Computed properties of Hf2WIrO8 (Cmm2)

The starting structure is that of IrO2 (P4_2/mnm), with 1/2 of the Ir replaced by Hf and 1/4 of the Ir replaced by W in one ordered arrangement.

The geometry is from r2SCAN (our DFT code, 500 eV cutoff) under symmetry constraints. Single-point runs followed with the hybrid HSE06 (our DFT code). Values from PBEsol (our DFT code) and the machine-learned potential MACE-MPA-0 follow a separate relaxation.

Computing times, on virtual CPUs of a shared AMD EPYC server
Method | k-points | One run
r2SCAN (our DFT code) | 7×7×5 | 81 s on 1 CPU
r2SCAN (VASP) | 7×7×5 | not given
PBEsol (our DFT code) | 7×7×5 | 46 s on 1 CPU
r2SCAN-L (VASP) | 7×7×5 | not given
r2SCAN (our DFT code, second run) | 7×7×5 | 57 s on 1 CPU
HISS (our DFT code) | 7×7×5 | 76 s on 6 CPUs
HSE06 (our DFT code) | 7×7×5 | 75 s on 6 CPUs
MACE-MPA-0 | n/a | under 1 s on 1 CPU
One run is the wall time to compute the 12-atom cell from scratch, at fixed geometry with those k-points, plus any analysis of its bands, orbitals and charges, which differs between methods.

HSE06 tends to make a metal's bands too wide and its moments too large, so a GGA is often nearer to measurement. The density of states is a broadened average over interpolated bands, and can be 20% or more from the value at the Fermi level itself.

The crystal is orthorhombic (Cmm2). Its primitive cell in extended XYZ format, in Å:
12
Lattice="3.4031 -3.3925 0 3.4031 3.3925 0 0 0 6.1501" pbc="T T T"
O 3.403 1.327 6.123
O 5.486 0 1.629
O 3.403 -1.327 6.123
O 1.32 0 1.629
O 3.403 1.461 3.073
O 5.456 0 4.544
O 3.403 -1.461 3.073
O 1.35 0 4.544
Hf 3.403 0 1.55
Hf 0 0 6.137
W 0 0 3.153
Ir 3.403 0 4.548

At 0 K, PBEsol finds no imaginary vibration at the zone centre.

Property | Method and value
Formation energy (eV/atom) | r2SCAN gives −2.604, PBEsol gives −2.434
Volume per atom (Å³) | r2SCAN gives 11.83, PBEsol gives 11.73, MACE-MPA-0 gives 12.20
Bulk modulus (GPa) | PBEsol gives 245, MACE-MPA-0 gives 215
Density of states within 0.4 eV of E_F (states/eV per atom) | r2SCAN gives 0.18, HSE06 gives 0.12, PBEsol gives 0.18
Shear modulus (GPa) | PBEsol gives 94, MACE-MPA-0 gives 67
Debye temperature from elasticity (K) | PBEsol gives 446, MACE-MPA-0 gives 382
Highest phonon at Γ (cm⁻¹) | PBEsol gives 777, MACE-MPA-0 gives 688

It has no band gap in r2SCAN. It has none in HISS or HSE06 either.